Crystal record: HgTl2C2 (P-3m1)

HgTl2C2 was modelled from MgAl2C2 (P-3m1) by replacing Al by Tl, then replacing Mg by Hg.

rev-vdW-DF2: plane-wave DFT (VASP), gave the structure

Computing times, on virtual CPUs of a shared server
Method | k-points | One run
rev-vdW-DF2 (VASP) | 11×11×5 | 1.7 min on 1 CPU
One run is the wall time to compute the 5-atom cell from scratch, at fixed geometry with those k-points, plus any analysis of its bands, orbitals and charges, which differs between methods.

The density of states is a broadened average over interpolated bands, and can be 20% or more from the value at the Fermi level itself. The formation energy's elemental references include diamond-cubic C.

data_HgTl2C2
_symmetry_space_group_name_H-M 'P-3m1'
_symmetry_Int_Tables_number 164
_cell_length_a 3.572
_cell_length_b 3.572
_cell_length_c 8.512
_cell_angle_alpha 90
_cell_angle_beta 90
_cell_angle_gamma 120
loop_
_atom_site_label
_atom_site_fract_x
_atom_site_fract_y
_atom_site_fract_z
C1 0.3333 0.6667 0.1374
Hg1 0 0 0
Tl1 0.6667 0.3333 0.3295

In rev-vdW-DF2 it is unstable against its elements.

Formation energy (eV/atom): rev-vdW-DF2 gives 1.655
Volume per atom (Å³): rev-vdW-DF2 gives 18.81
Density of states at E_F (states/eV per atom): rev-vdW-DF2 gives 0.55

It has no band gap in rev-vdW-DF2.